Na3Cr4Co5O16 (P1)

The starting structure is that of Co9Cu3O16 (C222), with the Co on one of its sites replaced by Cr, and Cu replaced by Na.

Method
VASP relaxed the atoms and the lattice in PBE+U, with PBE PAW potentials (O, Na_pv, Cr_pv, Co), a 520 eV cutoff, Gaussian smearing of 0.05 eV, U = 3.7 eV on Cr d, U = 3.32 eV on Co d and 4×4×3 k-points along the computed cell's own vectors. r2SCAN was run once at that geometry, with no U, from the same starting spins. Its potential for Cr has the 3p shell in the core. The spins are collinear and spin–orbit coupling is left out, so no moment has an orbital part. An atom's moment is the part within a sphere round it, so the atoms' moments needn't add up to the cell's. In a test, such moments on V to Ni lay typically 0.2 to 0.4 μB from measured ordered moments. In a test, a search of spin orders like the one below ended with antiparallel spins for three in four known antiferromagnets, and with parallel ones for seven in eight ferromagnets.

Computing times, on virtual CPUs of a shared Intel Xeon server
Method | k-points | Work | Runs | Total CPU time
PBE+U (VASP) | 4×4×3 | 1 cell of 28 atoms, relaxed | 35 | 39 h
r2SCAN (VASP) | 4×4×3 | 1 cell of 28 atoms, fixed geometry | 1 | 5.4 h
A total includes any relaxation, mostly from another method's geometry, and further runs for band edges, spin states, other properties or references, whose cells and meshes can differ.

The relaxed crystal lies within 0.1 Å of the higher symmetry C2. In a test of crystals so near a higher symmetry, about one in twenty had stopped over 1 meV per atom short of its minimum. The PBE+U formation energy is against the pure elements, each relaxed by the same method but with no U on Cr or Co. It includes the fitted corrections of Wang et al. (2021) that the Materials Project uses: −0.687 eV for each O, −1.999 eV for each Cr and −1.638 eV for each Co. In a test on known compounds, such values lay typically 0.05 eV per atom from measured enthalpies, and over 0.18 in one case of ten. It doesn't show whether the crystal is stable against other compounds.

Results
Net spin moment of the 28-atom cell: PBE+U gives 14.00 μB, r2SCAN gives 14.06 μB
Formation energy: PBE+U gives −1.755 eV/atom
Volume: PBE+U gives 10.76 Å³ per atom

In PBE+U the state given has parallel spins, and a gap at the computed k-points. Its spins started with sizes of 4 μB on Cr and 0.6 μB on Co. The crystal was first relaxed from a start with parallel spins, and two other patterns of signs were then tried at that geometry. The first state was taken further. The nearest other had antiparallel spins that don't cancel, with a net moment of 0.95 μB for this cell, and lay 38 meV per atom of Co or Cr above it. An order that wasn't tried may lie lower. While the symmetry was kept, the lowest of these states had partly filled d levels and no gap. So it was relaxed again with no symmetry, which lets the d orbitals fill otherwise. That lowered it by 18 meV per atom, and gave the structure and values here. The orders weren't compared again. Any distortions of under 0.02 Å were then averaged out. The crystal started in the space group C222 and ended in P1. That change may belong to this one state at 0 K, and need not be seen in a sample.

Structure
The crystal is triclinic (P1). Its 28-atom cell in POSCAR format:
Na3Cr4Co5O16
1.0
4.2036 -4.2122 -0.0326
4.1893 4.1978 -0.0336
-0.0668 -0.001 8.5392
O Na Cr Co
16 3 4 5
Direct
0.2892 0.0097 0.8419
0.7179 0.0114 0.8406
0.7235 0.4912 0.8969
0.2902 0.4879 0.895
0.5116 0.2767 0.1029
0.5105 0.7101 0.1044
0.9906 0.2784 0.1606
0.9907 0.706 0.1561
0.7736 0.4982 0.3712
0.2164 0.4972 0.3733
0.7917 0.0025 0.3943
0.2012 0.0026 0.3941
0.0007 0.2117 0.5983
0.9994 0.7992 0.6028
0.5002 0.7841 0.6256
0.5005 0.2269 0.6288
0.0037 0.5065 0.7432
0.0044 0.9924 0.9986
0.4945 0.9969 0.2558
0.5049 0.7504 0.8659
0.5039 0.2483 0.8669
0.7484 0.4992 0.1297
0.251 0.4927 0.1312
0.9958 0.2459 0.383
0.9956 0.754 0.3838
0.4975 0.502 0.5013
0.7533 0.0052 0.6151
0.2467 0.0048 0.6152

Spin moments in μB, in the same order of atoms:
PBE+U: −0.06 −0.07 −0.06 −0.08 −0.07 −0.08 −0.06 −0.08 −0.01 −0.01 −0.05 −0.06 −0.01 0.00 0.01 0.02 0.00 0.00 0.00 2.97 2.23 2.24 2.97 1.26 0.03 2.66 0.04 0.04
r2SCAN: −0.06 −0.06 −0.04 −0.07 −0.04 −0.06 −0.02 −0.08 0.04 0.04 0.00 −0.02 0.07 0.03 0.05 0.06 0.00 0.00 0.00 2.86 2.32 2.34 2.85 0.88 −0.02 2.65 0.04 0.05